Relaxed structures: ZrNbCAs

One point defect at a time was put into ZrNbCAs: As-on-C antisite (next to 6 Zr); As-on-C antisite (next to 6 Nb); As vacancy. The perfect cell has 32 atoms. Its lattice was held, and the atoms relaxed.

ZrNbCAs (P-3m1), relaxed in r2SCAN+D3(BJ)-ATM:
{"group": "P-3m1", "cell": {"a": 3.385, "c": 12.253}, "sites": [["As", "2d", "1/3", "2/3", 0.262], ["C", "1a", 0, 0, 0], ["C", "1b", 0, 0, 0.5], ["Nb", "2d", "1/3", "2/3", 0.5912], ["Zr", "2d", "1/3", "2/3", 0.8971]]}

A neutral As-on-C antisite (next to 6 Zr) in ZrNbCAs (P-3m1), 32-atom cell, relaxed in r2SCAN:
{"group": "P-3m1", "cell": {"a": 6.791, "c": 12.282}, "sites": [["As", "1a", 0, 0, 0], ["As", "2d", "1/3", "2/3", 0.2695], ["As", "6i", 0.1677, 0.3354, 0.7372], ["C", "1b", 0, 0, 0.5], ["C", "3e", 0, 0.5, 0], ["C", "3f", 0, 0.5, 0.5], ["Nb", "2d", "1/3", "2/3", 0.59], ["Nb", "6i", 0.1651, 0.3302, 0.4098], ["Zr", "2d", "1/3", "2/3", 0.8969], ["Zr", "6i", 0.1785, 0.3569, 0.1105]]}

A neutral As-on-C antisite (next to 6 Zr) in ZrNbCAs (P-3m1), 32-atom cell, relaxed in PBEsol:
{"group": "P-3m1", "cell": {"a": 6.703, "c": 12.275}, "sites": [["As", "1a", 0, 0, 0], ["As", "2d", "1/3", "2/3", 0.2693], ["As", "6i", 0.1677, 0.3353, 0.7373], ["C", "1b", 0, 0, 0.5], ["C", "3e", 0, 0.5, 0], ["C", "3f", 0, 0.5, 0.5], ["Nb", "2d", "1/3", "2/3", 0.59], ["Nb", "6i", 0.1652, 0.3304, 0.4097], ["Zr", "2d", "1/3", "2/3", 0.8976], ["Zr", "6i", 0.1784, 0.3568, 0.1102]]}

A neutral As-on-C antisite (next to 6 Zr) in ZrNbCAs (P-3m1), 32-atom cell, relaxed in r2SCAN+D3(BJ)-ATM:
{"group": "P-3m1", "cell": {"a": 6.77, "c": 12.253}, "sites": [["As", "1a", 0, 0, 0], ["As", "2d", "1/3", "2/3", 0.2694], ["As", "6i", 0.1677, 0.3354, 0.7373], ["C", "1b", 0, 0, 0.5], ["C", "3e", 0, 0.5, 0], ["C", "3f", 0, 0.5, 0.5], ["Nb", "2d", "1/3", "2/3", 0.5901], ["Nb", "6i", 0.1651, 0.3302, 0.4097], ["Zr", "2d", "1/3", "2/3", 0.8968], ["Zr", "6i", 0.1784, 0.3568, 0.1107]]}

A neutral As-on-C antisite (next to 6 Nb) in ZrNbCAs (P-3m1), 32-atom cell, relaxed in r2SCAN:
{"group": "P-3m1", "cell": {"a": 6.791, "c": 12.282}, "sites": [["As", "1b", 0, 0, 0.5], ["As", "2d", "1/3", "2/3", 0.2519], ["As", "6i", 0.1662, 0.3325, 0.7384], ["C", "1a", 0, 0, 0], ["C", "3e", 0, 0.5, 0], ["C", "3f", 0, 0.5, 0.5], ["Nb", "2d", "1/3", "2/3", 0.5961], ["Nb", "6i", 0.1844, 0.3688, 0.4031], ["Zr", "2d", "1/3", "2/3", 0.8984], ["Zr", "6i", 0.1654, 0.3307, 0.1016]]}

A neutral As-on-C antisite (next to 6 Nb) in ZrNbCAs (P-3m1), 32-atom cell, relaxed in PBEsol:
{"group": "P-3m1", "cell": {"a": 6.703, "c": 12.275}, "sites": [["As", "1b", 0, 0, 0.5], ["As", "2d", "1/3", "2/3", 0.2513], ["As", "6i", 0.1659, 0.3318, 0.7386], ["C", "1a", 0, 0, 0], ["C", "3e", 0, 0.5, 0], ["C", "3f", 0, 0.5, 0.5], ["Nb", "2d", "1/3", "2/3", 0.5959], ["Nb", "6i", 0.1839, 0.3679, 0.4028], ["Zr", "2d", "1/3", "2/3", 0.8987], ["Zr", "6i", 0.1654, 0.3309, 0.101]]}

A neutral As-on-C antisite (next to 6 Nb) in ZrNbCAs (P-3m1), 32-atom cell, relaxed in r2SCAN+D3(BJ)-ATM:
{"group": "P-3m1", "cell": {"a": 6.77, "c": 12.253}, "sites": [["As", "1b", 0, 0, 0.5], ["As", "2d", "1/3", "2/3", 0.2517], ["As", "6i", 0.1662, 0.3324, 0.7384], ["C", "1a", 0, 0, 0], ["C", "3e", 0, 0.5, 0], ["C", "3f", 0, 0.5, 0.5], ["Nb", "2d", "1/3", "2/3", 0.5961], ["Nb", "6i", 0.1843, 0.3685, 0.4029], ["Zr", "2d", "1/3", "2/3", 0.8982], ["Zr", "6i", 0.1654, 0.3307, 0.1017]]}

A neutral As vacancy in ZrNbCAs (P-3m1), 32-atom cell, relaxed in r2SCAN:
{"group": "P3m1", "cell": {"a": 6.791, "c": 12.282}, "sites": [["As", "1c", "2/3", "1/3", 0.2634], ["As", "3d", 0.0008, 0.5004, 0.7387], ["As", "3d", 0.1658, 0.3316, 0.262], ["C", "1b", "1/3", "2/3", 0.5013], ["C", "1b", "1/3", "2/3", 0.9964], ["C", "3d", 0.3313, 0.1657, 0.5023], ["C", "3d", 0.3351, 0.1675, 0.9988], ["Nb", "1a", 0, 0, 0.4135], ["Nb", "1c", "2/3", "1/3", 0.5908], ["Nb", "3d", 0.0002, 0.5001, 0.4079], ["Nb", "3d", 0.1726, 0.3451, 0.5903], ["Zr", "1a", 0, 0, 0.1015], ["Zr", "1c", "2/3", "1/3", 0.897], ["Zr", "3d", 0.1663, 0.3326, 0.8969], ["Zr", "3d", 0.5001, 0.0001, 0.1026]]}

A neutral As vacancy in ZrNbCAs (P-3m1), 32-atom cell, relaxed in PBEsol:
{"group": "P3m1", "cell": {"a": 6.703, "c": 12.275}, "sites": [["As", "1c", "2/3", "1/3", 0.2628], ["As", "3d", 0.0016, 0.5008, 0.739], ["As", "3d", 0.166, 0.3319, 0.2618], ["C", "1b", "1/3", "2/3", 0.5019], ["C", "1b", "1/3", "2/3", 0.9965], ["C", "3d", 0.3316, 0.1658, 0.5019], ["C", "3d", 0.3345, 0.1672, 0.9987], ["Nb", "1a", 0, 0, 0.4127], ["Nb", "1c", "2/3", "1/3", 0.5914], ["Nb", "3d", 0.0001, 0.5001, 0.4081], ["Nb", "3d", 0.1716, 0.3433, 0.5909], ["Zr", "1a", 0, 0, 0.1008], ["Zr", "1c", "2/3", "1/3", 0.8977], ["Zr", "3d", 0, 0.5, 0.1019], ["Zr", "3d", 0.1663, 0.3326, 0.8971]]}

A neutral As vacancy in ZrNbCAs (P-3m1), 32-atom cell, relaxed in r2SCAN+D3(BJ)-ATM:
{"group": "P3m1", "cell": {"a": 6.77, "c": 12.253}, "sites": [["As", "1c", "2/3", "1/3", 0.2633], ["As", "3d", 0.0007, 0.5003, 0.7388], ["As", "3d", 0.1658, 0.3316, 0.2619], ["C", "1b", "1/3", "2/3", 0.5015], ["C", "1b", "1/3", "2/3", 0.9963], ["C", "3d", 0.3313, 0.1657, 0.5023], ["C", "3d", 0.335, 0.1675, 0.9988], ["Nb", "1a", 0, 0, 0.4132], ["Nb", "1c", "2/3", "1/3", 0.591], ["Nb", "3d", 0.0003, 0.5002, 0.4078], ["Nb", "3d", 0.1722, 0.3444, 0.5906], ["Zr", "1a", 0, 0, 0.1016], ["Zr", "1c", "2/3", "1/3", 0.8969], ["Zr", "3d", 0, 0.5, 0.1026], ["Zr", "3d", 0.1661, 0.3322, 0.8965]]}
